Relaxed structures: Nb2WMoS8

Biaxial strain was applied to Nb2WMoS8 in the (010) plane. Positive strain is tensile. Indices refer to the conventional cell of the ordered crystal (Pmm2). The atoms and the rest of the lattice relaxed, so that the only stress is the imposed one.

Nb2WMoS8 (Pmm2), -2% biaxial strain in the (010) plane, relaxed in r2SCAN+D3(BJ):
{"group": "Pmm2", "cell": {"a": 3.195, "b": 12.236, "c": 5.536}, "sites": [["Mo", "1b", 0, 0.5, 0.1652], ["Nb", "1a", 0, 0, 0.8259], ["Nb", "1d", 0.5, 0.5, 0.6724], ["S", "2g", 0, 0.1264, 0.1702], ["S", "2g", 0, 0.3709, 0.839], ["S", "2h", 0.5, 0.1298, 0.6606], ["S", "2h", 0.5, 0.3735, 0.3299], ["W", "1c", 0.5, 0, 0.3369]]}

Nb2WMoS8 (Pmm2), -2% biaxial strain in the (010) plane, relaxed in PBE+D3(BJ):
{"group": "Pmm2", "cell": {"a": 3.172, "b": 11.993, "c": 5.493}, "sites": [["Mo", "1b", 0, 0.5, 0.1655], ["Nb", "1a", 0, 0, 0.8273], ["Nb", "1d", 0.5, 0.5, 0.6709], ["S", "2g", 0, 0.1305, 0.1702], ["S", "2g", 0, 0.367, 0.8386], ["S", "2h", 0.5, 0.1338, 0.6615], ["S", "2h", 0.5, 0.3695, 0.3294], ["W", "1c", 0.5, 0, 0.3368]]}

Nb2WMoS8 (Pmm2), -1% biaxial strain in the (010) plane, relaxed in r2SCAN+D3(BJ):
{"group": "Pmm2", "cell": {"a": 3.227, "b": 12.206, "c": 5.593}, "sites": [["Mo", "1b", 0, 0.5, 0.1653], ["Nb", "1a", 0, 0, 0.8258], ["Nb", "1d", 0.5, 0.5, 0.6728], ["S", "2g", 0, 0.1258, 0.1703], ["S", "2g", 0, 0.3715, 0.8395], ["S", "2h", 0.5, 0.1291, 0.66], ["S", "2h", 0.5, 0.3741, 0.3299], ["W", "1c", 0.5, 0, 0.3366]]}

Nb2WMoS8 (Pmm2), -1% biaxial strain in the (010) plane, relaxed in PBE+D3(BJ):
{"group": "Pmm2", "cell": {"a": 3.204, "b": 11.964, "c": 5.549}, "sites": [["Mo", "1b", 0, 0.5, 0.1656], ["Nb", "1a", 0, 0, 0.8274], ["Nb", "1d", 0.5, 0.5, 0.6713], ["S", "2g", 0, 0.13, 0.1705], ["S", "2g", 0, 0.3678, 0.8391], ["S", "2h", 0.5, 0.1329, 0.6609], ["S", "2h", 0.5, 0.3702, 0.3294], ["W", "1c", 0.5, 0, 0.336]]}

Nb2WMoS8 (Pmm2), +1% biaxial strain in the (010) plane, relaxed in r2SCAN+D3(BJ):
{"group": "Pmm2", "cell": {"a": 3.293, "b": 12.15, "c": 5.706}, "sites": [["Mo", "1b", 0, 0.5, 0.1651], ["Nb", "1a", 0, 0, 0.826], ["Nb", "1d", 0.5, 0.5, 0.6727], ["S", "2g", 0, 0.1247, 0.1713], ["S", "2g", 0, 0.3728, 0.8398], ["S", "2h", 0.5, 0.1277, 0.6593], ["S", "2h", 0.5, 0.3754, 0.3294], ["W", "1c", 0.5, 0, 0.3366]]}

Nb2WMoS8 (Pmm2), +1% biaxial strain in the (010) plane, relaxed in PBE+D3(BJ):
{"group": "Pmm2", "cell": {"a": 3.269, "b": 11.894, "c": 5.661}, "sites": [["Mo", "1b", 0, 0.5, 0.1656], ["Nb", "1a", 0, 0, 0.827], ["Nb", "1d", 0.5, 0.5, 0.6719], ["S", "2g", 0, 0.1288, 0.1709], ["S", "2g", 0, 0.3691, 0.8399], ["S", "2h", 0.5, 0.1315, 0.6598], ["S", "2h", 0.5, 0.3715, 0.3293], ["W", "1c", 0.5, 0, 0.3358]]}

Nb2WMoS8 (Pmm2), +2% biaxial strain in the (010) plane, relaxed in r2SCAN+D3(BJ):
{"group": "Pmm2", "cell": {"a": 3.325, "b": 12.121, "c": 5.762}, "sites": [["Mo", "1b", 0, 0.5, 0.165], ["Nb", "1a", 0, 0, 0.8261], ["Nb", "1d", 0.5, 0.5, 0.6726], ["S", "2g", 0, 0.1242, 0.1719], ["S", "2g", 0, 0.3734, 0.8399], ["S", "2h", 0.5, 0.1271, 0.659], ["S", "2h", 0.5, 0.3759, 0.329], ["W", "1c", 0.5, 0, 0.3366]]}

Nb2WMoS8 (Pmm2), +2% biaxial strain in the (010) plane, relaxed in PBE+D3(BJ):
{"group": "Pmm2", "cell": {"a": 3.301, "b": 11.848, "c": 5.717}, "sites": [["Mo", "1b", 0, 0.5, 0.165], ["Nb", "1a", 0, 0, 0.8276], ["Nb", "1d", 0.5, 0.5, 0.6714], ["S", "2g", 0, 0.1283, 0.1718], ["S", "2g", 0, 0.3696, 0.8396], ["S", "2h", 0.5, 0.131, 0.6598], ["S", "2h", 0.5, 0.372, 0.3286], ["W", "1c", 0.5, 0, 0.3362]]}

Nb2WMoS8 (Pmm2), +2% biaxial strain in the (010) plane, other dimensions held, relaxed in r2SCAN+D3(BJ):
{"group": "Pmm2", "cell": {"a": 3.325, "b": 12.176, "c": 5.762}, "sites": [["Mo", "1b", 0, 0.5, 0.1651], ["Nb", "1a", 0, 0, 0.8259], ["Nb", "1d", 0.5, 0.5, 0.6728], ["S", "2g", 0, 0.1236, 0.1717], ["S", "2g", 0, 0.3739, 0.84], ["S", "2h", 0.5, 0.1266, 0.6589], ["S", "2h", 0.5, 0.3764, 0.3292], ["W", "1c", 0.5, 0, 0.3365]]}

Nb2WMoS8 (Pmm2), +2% biaxial strain in the (010) plane, other dimensions held, relaxed in PBE+D3(BJ):
{"group": "Pmm2", "cell": {"a": 3.301, "b": 11.936, "c": 5.717}, "sites": [["Mo", "1b", 0, 0.5, 0.1651], ["Nb", "1a", 0, 0, 0.8275], ["Nb", "1d", 0.5, 0.5, 0.6715], ["S", "2g", 0, 0.1275, 0.1717], ["S", "2g", 0, 0.3704, 0.8397], ["S", "2h", 0.5, 0.1301, 0.6598], ["S", "2h", 0.5, 0.3728, 0.3288], ["W", "1c", 0.5, 0, 0.3361]]}
